Relaxed structures: Ca2MgSe3

Films of Ca2MgSe3 with (100) faces were cut to different thicknesses. Each has the bulk's composition, and bare surfaces. Indices refer to the conventional cell of the ordered crystal (Immm). On the cubic axes of the simpler crystal in which Mg and Ca aren't told apart, (100) is of the type {110}. The in-plane lattice was held at the bulk's, and all atoms relaxed.

Ca2MgSe3 (Immm), relaxed in r2SCAN+D3(BJ)-ATM:
{"group": "Immm", "cell": {"a": 4.054, "b": 5.809, "c": 12.185}, "sites": [["Ca", "4i", 0, 0, 0.3321], ["Mg", "2a", 0, 0, 0], ["Se", "2d", 0, 0.5, 0], ["Se", "4j", 0, 0.5, 0.3447]]}

The (100) surface of Ca2MgSe3 (Immm), 4.0 Å film, relaxed in HSE06:
12
Lattice="12.2512 0 0 0 5.8434 0 0 0 15.0213" pbc="T T F"
Se 2.374 0 6.027
Se 9.877 0 6.027
Ca 2.443 2.922 6.431
Ca 9.808 2.922 6.431
Mg 0 0 6.816
Se 6.126 0 7.417
Se 0 2.922 7.604
Mg 6.126 2.922 8.206
Ca 3.682 0 8.59
Ca 8.569 0 8.59
Se 3.751 2.922 8.994
Se 8.5 2.922 8.994

The (100) surface of Ca2MgSe3 (Immm), 4.0 Å film, relaxed in PBEsol:
12
Lattice="12.1338 0 0 0 5.7826 0 0 0 15.0213" pbc="T T F"
Se 2.371 0 6.044
Se 9.763 0 6.044
Ca 2.416 2.891 6.436
Ca 9.717 2.891 6.436
Mg 0 0 6.863
Se 6.067 0 7.387
Se 0 2.891 7.634
Mg 6.067 2.891 8.158
Ca 3.651 0 8.585
Ca 8.483 0 8.585
Se 3.696 2.891 8.977
Se 8.438 2.891 8.977

The (100) surface of Ca2MgSe3 (Immm), 4.0 Å film, relaxed in r2SCAN:
12
Lattice="12.2477 0 0 0 5.8412 0 0 0 15.0213" pbc="T T F"
Se 2.369 0 6.039
Se 9.878 0 6.039
Ca 2.438 2.921 6.431
Ca 9.809 2.921 6.431
Mg 0 0 6.842
Se 6.124 0 7.406
Se 0 2.921 7.615
Mg 6.124 2.921 8.179
Ca 3.685 0 8.591
Ca 8.562 0 8.591
Se 3.755 2.921 8.982
Se 8.493 2.921 8.982

The (100) surface of Ca2MgSe3 (Immm), 4.0 Å film, relaxed in r2SCAN+D3(BJ)-ATM:
12
Lattice="12.1849 0 0 0 5.8088 0 0 0 15.0213" pbc="T T F"
Se 2.365 0 6.031
Se 9.82 0 6.031
Ca 2.435 2.904 6.425
Ca 9.75 2.904 6.425
Mg 0 0 6.843
Se 6.092 0 7.403
Se 0 2.904 7.618
Mg 6.092 2.904 8.178
Ca 3.657 0 8.596
Ca 8.528 0 8.596
Se 3.727 2.904 8.991
Se 8.458 2.904 8.991

The (100) surface of Ca2MgSe3 (Immm), 6.1 Å film, relaxed in HSE06:
18
Lattice="12.2512 0 0 0 5.8434 0 0 0 17.0427" pbc="T T F"
Se 6.126 0 6.408
Se 1.926 0 6.495
Se 10.325 0 6.495
Ca 2.033 2.922 6.557
Ca 10.218 2.922 6.557
Mg 6.126 2.922 6.848
Mg 0 0 8.521
Ca 4.066 0 8.521
Ca 8.185 0 8.521
Se 0 2.922 8.521
Se 4.154 2.922 8.521
Se 8.097 2.922 8.521
Mg 6.126 2.922 10.195
Se 1.926 0 10.548
Se 10.325 0 10.548
Ca 2.033 2.922 10.486
Ca 10.218 2.922 10.486
Se 6.126 0 10.635

The (100) surface of Ca2MgSe3 (Immm), 6.1 Å film, relaxed in PBEsol:
18
Lattice="12.1338 0 0 0 5.7826 0 0 0 17.0427" pbc="T T F"
Se 6.067 0 6.423
Se 1.913 0 6.504
Se 10.221 0 6.504
Ca 2.015 2.891 6.568
Ca 10.119 2.891 6.568
Mg 6.067 2.891 6.835
Mg 0 0 8.521
Ca 4.024 0 8.521
Ca 8.11 0 8.521
Se 0 2.891 8.521
Se 4.098 2.891 8.521
Se 8.036 2.891 8.521
Mg 6.067 2.891 10.208
Se 1.913 0 10.539
Se 10.221 0 10.539
Ca 2.015 2.891 10.475
Ca 10.119 2.891 10.475
Se 6.067 0 10.619

The (100) surface of Ca2MgSe3 (Immm), 6.1 Å film, relaxed in r2SCAN:
18
Lattice="12.2477 0 0 0 5.8412 0 0 0 17.0427" pbc="T T F"
Se 6.124 0 6.412
Se 1.93 0 6.497
Se 10.318 0 6.497
Ca 2.035 2.921 6.556
Ca 10.213 2.921 6.556
Mg 6.124 2.921 6.843
Mg 0 0 8.521
Ca 4.064 0 8.521
Ca 8.184 0 8.521
Se 0 2.921 8.521
Se 4.152 2.921 8.521
Se 8.096 2.921 8.521
Mg 6.124 2.921 10.2
Se 1.93 0 10.545
Se 10.318 0 10.545
Ca 2.035 2.921 10.487
Ca 10.213 2.921 10.487
Se 6.124 0 10.631

The (100) surface of Ca2MgSe3 (Immm), 6.1 Å film, relaxed in r2SCAN+D3(BJ)-ATM:
18
Lattice="12.1849 0 0 0 5.8088 0 0 0 17.0427" pbc="T T F"
Se 6.092 0 6.41
Se 1.92 0 6.496
Se 10.264 0 6.496
Ca 2.025 2.904 6.553
Ca 10.16 2.904 6.553
Mg 6.092 2.904 6.84
Mg 0 0 8.521
Ca 4.042 0 8.521
Ca 8.143 0 8.521
Se 0 2.904 8.521
Se 4.129 2.904 8.521
Se 8.056 2.904 8.521
Mg 6.092 2.904 10.202
Se 1.92 0 10.547
Se 10.264 0 10.547
Ca 2.025 2.904 10.489
Ca 10.16 2.904 10.489
Se 6.092 0 10.633

The (100) surface of Ca2MgSe3 (Immm), 8.1 Å film, relaxed in HSE06:
24
Lattice="12.2512 0 0 0 5.8434 0 0 0 19.064" pbc="T T F"
Se 1.98 0 6.385
Se 6.126 0 6.35
Se 10.271 0 6.385
Ca 2.093 2.922 6.607
Ca 10.158 2.922 6.607
Mg 6.126 2.922 7.02
Mg 0 0 8.06
Ca 4.11 0 8.342
Ca 8.141 0 8.342
Se 0 2.922 8.472
Se 4.143 2.922 8.576
Se 8.108 2.922 8.576
Se 1.982 0 10.488
Se 10.269 0 10.488
Se 6.126 0 10.592
Ca 2.015 2.922 10.722
Ca 10.236 2.922 10.722
Mg 6.126 2.922 11.004
Mg 0 0 12.044
Ca 4.032 0 12.457
Ca 8.219 0 12.457
Se 0 2.922 12.714
Se 4.145 2.922 12.679
Se 8.106 2.922 12.679

The (100) surface of Ca2MgSe3 (Immm), 8.1 Å film, relaxed in PBEsol:
24
Lattice="12.1338 0 0 0 5.7826 0 0 0 19.064" pbc="T T F"
Se 1.958 0 6.426
Se 6.067 0 6.361
Se 10.176 0 6.426
Ca 2.066 2.891 6.647
Ca 10.068 2.891 6.647
Mg 6.067 2.891 7.001
Mg 0 0 8.153
Ca 4.071 0 8.349
Ca 8.063 0 8.349
Se 0 2.891 8.51
Se 4.104 2.891 8.6
Se 8.03 2.891 8.6
Se 1.963 0 10.464
Se 10.171 0 10.464
Se 6.067 0 10.554
Ca 1.996 2.891 10.715
Ca 10.138 2.891 10.715
Mg 6.067 2.891 10.911
Mg 0 0 12.063
Ca 4.001 0 12.417
Ca 8.133 0 12.417
Se 4.109 2.891 12.638
Se 8.025 2.891 12.638
Se 0 2.891 12.703

The (100) surface of Ca2MgSe3 (Immm), 8.1 Å film, relaxed in r2SCAN:
24
Lattice="12.2477 0 0 0 5.8412 0 0 0 19.064" pbc="T T F"
Se 1.981 0 6.397
Se 6.124 0 6.361
Se 10.267 0 6.397
Ca 2.092 2.921 6.605
Ca 10.156 2.921 6.605
Mg 6.124 2.921 7.013
Mg 0 0 8.078
Ca 4.107 0 8.35
Ca 8.141 0 8.35
Se 0 2.921 8.472
Se 4.142 2.921 8.573
Se 8.106 2.921 8.573
Se 1.982 0 10.491
Se 10.265 0 10.491
Se 6.124 0 10.592
Ca 2.017 2.921 10.714
Ca 10.231 2.921 10.714
Mg 6.124 2.921 10.986
Mg 0 0 12.051
Ca 4.032 0 12.459
Ca 8.216 0 12.459
Se 0 2.921 12.703
Se 4.143 2.921 12.667
Se 8.105 2.921 12.667

The (100) surface of Ca2MgSe3 (Immm), 8.1 Å film, relaxed in r2SCAN+D3(BJ)-ATM:
24
Lattice="12.1849 0 0 0 5.8088 0 0 0 19.064" pbc="T T F"
Se 1.966 0 6.409
Se 6.092 0 6.359
Se 10.219 0 6.409
Ca 2.081 2.904 6.614
Ca 10.104 2.904 6.614
Mg 6.092 2.904 7.007
Mg 0 0 8.115
Ca 4.086 0 8.355
Ca 8.099 0 8.355
Se 0 2.904 8.486
Se 4.125 2.904 8.584
Se 8.06 2.904 8.584
Se 1.967 0 10.48
Se 10.218 0 10.48
Se 6.092 0 10.578
Ca 2.007 2.904 10.709
Ca 10.178 2.904 10.709
Mg 6.092 2.904 10.949
Mg 0 0 12.057
Ca 4.011 0 12.45
Ca 8.173 0 12.45
Se 0 2.904 12.705
Se 4.127 2.904 12.655
Se 8.058 2.904 12.655
